Relaxed structures: SrZnCdF6

Biaxial strain was applied to SrZnCdF6 in the (0001) plane. Positive strain is tensile. The atoms and the rest of the lattice relaxed, so that the only stress is the imposed one.

SrZnCdF6 (P312), relaxed in r2SCAN (our DFT code):
{"group": "P312", "cell": {"a": 5.562, "c": 5.157}, "sites": [["Cd", "1d", "1/3", "2/3", 0.5], ["F", "6l", 0.3667, 0.0255, 0.2793], ["Sr", "1a", 0, 0, 0], ["Zn", "1f", "2/3", "1/3", 0.5]]}

SrZnCdF6 (P312), relaxed in LDA (GPAW):
{"group": "P312", "cell": {"a": 5.474, "c": 5.017}, "sites": [["Cd", "1d", "1/3", "2/3", 0.5], ["F", "6l", 0.3676, 0.0259, 0.2767], ["Sr", "1a", 0, 0, 0], ["Zn", "1f", "2/3", "1/3", 0.5]]}

SrZnCdF6 (P312), relaxed in mBEEF (VASP):
{"group": "P312", "cell": {"a": 5.63, "c": 5.188}, "sites": [["Cd", "1d", "1/3", "2/3", 0.5], ["F", "6l", 0.3666, 0.0257, 0.2798], ["Sr", "1a", 0, 0, 0], ["Zn", "1f", "2/3", "1/3", 0.5]]}

SrZnCdF6 (P312), relaxed in MN15 (VASP):
{"group": "P312", "cell": {"a": 5.605, "c": 5.043}, "sites": [["Cd", "1d", "1/3", "2/3", 0.5], ["F", "6l", 0.3672, 0.0239, 0.2761], ["Sr", "1a", 0, 0, 0], ["Zn", "1f", "2/3", "1/3", 0.5]]}

SrZnCdF6 (P312), relaxed in AM05 (SIESTA):
{"group": "P312", "cell": {"a": 5.611, "c": 5.149}, "sites": [["Cd", "1d", "1/3", "2/3", 0.5], ["F", "6l", 0.3661, 0.0245, 0.2785], ["Sr", "1a", 0, 0, 0], ["Zn", "1f", "2/3", "1/3", 0.5]]}

SrZnCdF6 (P312), -1% biaxial strain in the (0001) plane, relaxed in r2SCAN (our DFT code):
{"group": "P312", "cell": {"a": 5.506, "c": 5.241}, "sites": [["Cd", "1d", "1/3", "2/3", 0.5], ["F", "6l", 0.3662, 0.0258, 0.2796], ["Sr", "1a", 0, 0, 0], ["Zn", "1f", "2/3", "1/3", 0.5]]}

SrZnCdF6 (P312), -1% biaxial strain in the (0001) plane, relaxed in PBEsol (our DFT code):
{"group": "P312", "cell": {"a": 5.496, "c": 5.231}, "sites": [["Cd", "1d", "1/3", "2/3", 0.5], ["F", "6l", 0.3647, 0.0252, 0.2787], ["Sr", "1a", 0, 0, 0], ["Zn", "1f", "2/3", "1/3", 0.5]]}

SrZnCdF6 (P312), -1% biaxial strain in the (0001) plane, relaxed in LDA (GPAW):
{"group": "P312", "cell": {"a": 5.419, "c": 5.104}, "sites": [["Cd", "1d", "1/3", "2/3", 0.5], ["F", "6l", 0.3672, 0.0262, 0.2769], ["Sr", "1a", 0, 0, 0], ["Zn", "1f", "2/3", "1/3", 0.5]]}

SrZnCdF6 (P312), -1% biaxial strain in the (0001) plane, relaxed in mBEEF (VASP):
{"group": "P312", "cell": {"a": 5.574, "c": 5.243}, "sites": [["Cd", "1d", "1/3", "2/3", 0.5], ["F", "6l", 0.3664, 0.0259, 0.2792], ["Sr", "1a", 0, 0, 0], ["Zn", "1f", "2/3", "1/3", 0.5]]}

SrZnCdF6 (P312), -1% biaxial strain in the (0001) plane, relaxed in HSE06 (our DFT code):
{"group": "P312", "cell": {"a": 5.539, "c": 5.252}, "sites": [["Cd", "1d", "1/3", "2/3", 0.5], ["F", "6l", 0.3647, 0.0247, 0.2808], ["Sr", "1a", 0, 0, 0], ["Zn", "1f", "2/3", "1/3", 0.5]]}

SrZnCdF6 (P312), -1% biaxial strain in the (0001) plane, relaxed in MN15 (VASP):
{"group": "P312", "cell": {"a": 5.549, "c": 5.142}, "sites": [["Cd", "1d", "1/3", "2/3", 0.5], ["F", "6l", 0.3665, 0.0243, 0.2769], ["Sr", "1a", 0, 0, 0], ["Zn", "1f", "2/3", "1/3", 0.5]]}

SrZnCdF6 (P312), -1% biaxial strain in the (0001) plane, relaxed in AM05 (SIESTA):
{"group": "P312", "cell": {"a": 5.555, "c": 5.23}, "sites": [["Cd", "1d", "1/3", "2/3", 0.5], ["F", "6l", 0.3659, 0.025, 0.2785], ["Sr", "1a", 0, 0, 0], ["Zn", "1f", "2/3", "1/3", 0.5]]}

SrZnCdF6 (P312), +1% biaxial strain in the (0001) plane, relaxed in r2SCAN (our DFT code):
{"group": "P312", "cell": {"a": 5.618, "c": 5.073}, "sites": [["Cd", "1d", "1/3", "2/3", 0.5], ["F", "6l", 0.367, 0.0252, 0.2791], ["Sr", "1a", 0, 0, 0], ["Zn", "1f", "2/3", "1/3", 0.5]]}

SrZnCdF6 (P312), +1% biaxial strain in the (0001) plane, relaxed in PBEsol (our DFT code):
{"group": "P312", "cell": {"a": 5.607, "c": 5.068}, "sites": [["Cd", "1d", "1/3", "2/3", 0.5], ["F", "6l", 0.3654, 0.0245, 0.2785], ["Sr", "1a", 0, 0, 0], ["Zn", "1f", "2/3", "1/3", 0.5]]}

SrZnCdF6 (P312), +1% biaxial strain in the (0001) plane, relaxed in LDA (GPAW):
{"group": "P312", "cell": {"a": 5.528, "c": 4.927}, "sites": [["Cd", "1d", "1/3", "2/3", 0.5], ["F", "6l", 0.3682, 0.0255, 0.2761], ["Sr", "1a", 0, 0, 0], ["Zn", "1f", "2/3", "1/3", 0.5]]}

SrZnCdF6 (P312), +1% biaxial strain in the (0001) plane, relaxed in mBEEF (VASP):
{"group": "P312", "cell": {"a": 5.687, "c": 5.113}, "sites": [["Cd", "1d", "1/3", "2/3", 0.5], ["F", "6l", 0.3669, 0.0254, 0.2799], ["Sr", "1a", 0, 0, 0], ["Zn", "1f", "2/3", "1/3", 0.5]]}

SrZnCdF6 (P312), +1% biaxial strain in the (0001) plane, relaxed in HSE06 (our DFT code):
{"group": "P312", "cell": {"a": 5.651, "c": 5.096}, "sites": [["Cd", "1d", "1/3", "2/3", 0.5], ["F", "6l", 0.3653, 0.024, 0.2807], ["Sr", "1a", 0, 0, 0], ["Zn", "1f", "2/3", "1/3", 0.5]]}

SrZnCdF6 (P312), +1% biaxial strain in the (0001) plane, relaxed in MN15 (VASP):
{"group": "P312", "cell": {"a": 5.661, "c": 4.956}, "sites": [["Cd", "1d", "1/3", "2/3", 0.5], ["F", "6l", 0.3673, 0.0236, 0.2759], ["Sr", "1a", 0, 0, 0], ["Zn", "1f", "2/3", "1/3", 0.5]]}

SrZnCdF6 (P312), +1% biaxial strain in the (0001) plane, relaxed in AM05 (SIESTA):
{"group": "P312", "cell": {"a": 5.668, "c": 5.061}, "sites": [["Cd", "1d", "1/3", "2/3", 0.5], ["F", "6l", 0.3666, 0.0243, 0.2781], ["Sr", "1a", 0, 0, 0], ["Zn", "1f", "2/3", "1/3", 0.5]]}

SrZnCdF6 (P312), +2% biaxial strain in the (0001) plane, relaxed in r2SCAN (our DFT code):
{"group": "P312", "cell": {"a": 5.673, "c": 4.988}, "sites": [["Cd", "1d", "1/3", "2/3", 0.5], ["F", "6l", 0.3673, 0.0248, 0.2789], ["Sr", "1a", 0, 0, 0], ["Zn", "1f", "2/3", "1/3", 0.5]]}

SrZnCdF6 (P312), +2% biaxial strain in the (0001) plane, relaxed in PBEsol (our DFT code):
{"group": "P312", "cell": {"a": 5.663, "c": 4.986}, "sites": [["Cd", "1d", "1/3", "2/3", 0.5], ["F", "6l", 0.3656, 0.0242, 0.2784], ["Sr", "1a", 0, 0, 0], ["Zn", "1f", "2/3", "1/3", 0.5]]}

SrZnCdF6 (P312), +2% biaxial strain in the (0001) plane, relaxed in LDA (GPAW):
{"group": "P312", "cell": {"a": 5.583, "c": 4.838}, "sites": [["Cd", "1d", "1/3", "2/3", 0.5], ["F", "6l", 0.3682, 0.0252, 0.276], ["Sr", "1a", 0, 0, 0], ["Zn", "1f", "2/3", "1/3", 0.5]]}

SrZnCdF6 (P312), +2% biaxial strain in the (0001) plane, relaxed in mBEEF (VASP):
{"group": "P312", "cell": {"a": 5.743, "c": 4.988}, "sites": [["Cd", "1d", "1/3", "2/3", 0.5], ["F", "6l", 0.3671, 0.0251, 0.279], ["Sr", "1a", 0, 0, 0], ["Zn", "1f", "2/3", "1/3", 0.5]]}

SrZnCdF6 (P312), +2% biaxial strain in the (0001) plane, relaxed in HSE06 (our DFT code):
{"group": "P312", "cell": {"a": 5.707, "c": 5.017}, "sites": [["Cd", "1d", "1/3", "2/3", 0.5], ["F", "6l", 0.3655, 0.0237, 0.2807], ["Sr", "1a", 0, 0, 0], ["Zn", "1f", "2/3", "1/3", 0.5]]}

SrZnCdF6 (P312), +2% biaxial strain in the (0001) plane, relaxed in MN15 (VASP):
{"group": "P312", "cell": {"a": 5.717, "c": 4.863}, "sites": [["Cd", "1d", "1/3", "2/3", 0.5], ["F", "6l", 0.3674, 0.0232, 0.2756], ["Sr", "1a", 0, 0, 0], ["Zn", "1f", "2/3", "1/3", 0.5]]}

SrZnCdF6 (P312), +2% biaxial strain in the (0001) plane, relaxed in AM05 (SIESTA):
{"group": "P312", "cell": {"a": 5.724, "c": 4.979}, "sites": [["Cd", "1d", "1/3", "2/3", 0.5], ["F", "6l", 0.3663, 0.0238, 0.2783], ["Sr", "1a", 0, 0, 0], ["Zn", "1f", "2/3", "1/3", 0.5]]}

SrZnCdF6 (P312), +2% biaxial strain in the (0001) plane, other dimensions held, relaxed in r2SCAN (our DFT code):
{"group": "P312", "cell": {"a": 5.673, "c": 5.157}, "sites": [["Cd", "1d", "1/3", "2/3", 0.5], ["F", "6l", 0.366, 0.0249, 0.283], ["Sr", "1a", 0, 0, 0], ["Zn", "1f", "2/3", "1/3", 0.5]]}

SrZnCdF6 (P312), +2% biaxial strain in the (0001) plane, other dimensions held, relaxed in PBEsol (our DFT code):
{"group": "P312", "cell": {"a": 5.663, "c": 5.15}, "sites": [["Cd", "1d", "1/3", "2/3", 0.5], ["F", "6l", 0.3644, 0.0243, 0.2823], ["Sr", "1a", 0, 0, 0], ["Zn", "1f", "2/3", "1/3", 0.5]]}

SrZnCdF6 (P312), +2% biaxial strain in the (0001) plane, other dimensions held, relaxed in LDA (GPAW):
{"group": "P312", "cell": {"a": 5.583, "c": 5.017}, "sites": [["Cd", "1d", "1/3", "2/3", 0.5], ["F", "6l", 0.3664, 0.0253, 0.2809], ["Sr", "1a", 0, 0, 0], ["Zn", "1f", "2/3", "1/3", 0.5]]}

SrZnCdF6 (P312), +2% biaxial strain in the (0001) plane, other dimensions held, relaxed in mBEEF (VASP):
{"group": "P312", "cell": {"a": 5.743, "c": 5.188}, "sites": [["Cd", "1d", "1/3", "2/3", 0.5], ["F", "6l", 0.366, 0.0252, 0.2835], ["Sr", "1a", 0, 0, 0], ["Zn", "1f", "2/3", "1/3", 0.5]]}

SrZnCdF6 (P312), +2% biaxial strain in the (0001) plane, other dimensions held, relaxed in HSE06 (our DFT code):
{"group": "P312", "cell": {"a": 5.707, "c": 5.174}, "sites": [["Cd", "1d", "1/3", "2/3", 0.5], ["F", "6l", 0.3647, 0.0238, 0.2841], ["Sr", "1a", 0, 0, 0], ["Zn", "1f", "2/3", "1/3", 0.5]]}

SrZnCdF6 (P312), +2% biaxial strain in the (0001) plane, other dimensions held, relaxed in AM05 (SIESTA):
{"group": "P312", "cell": {"a": 5.724, "c": 5.149}, "sites": [["Cd", "1d", "1/3", "2/3", 0.5], ["F", "6l", 0.3653, 0.0236, 0.282], ["Sr", "1a", 0, 0, 0], ["Zn", "1f", "2/3", "1/3", 0.5]]}
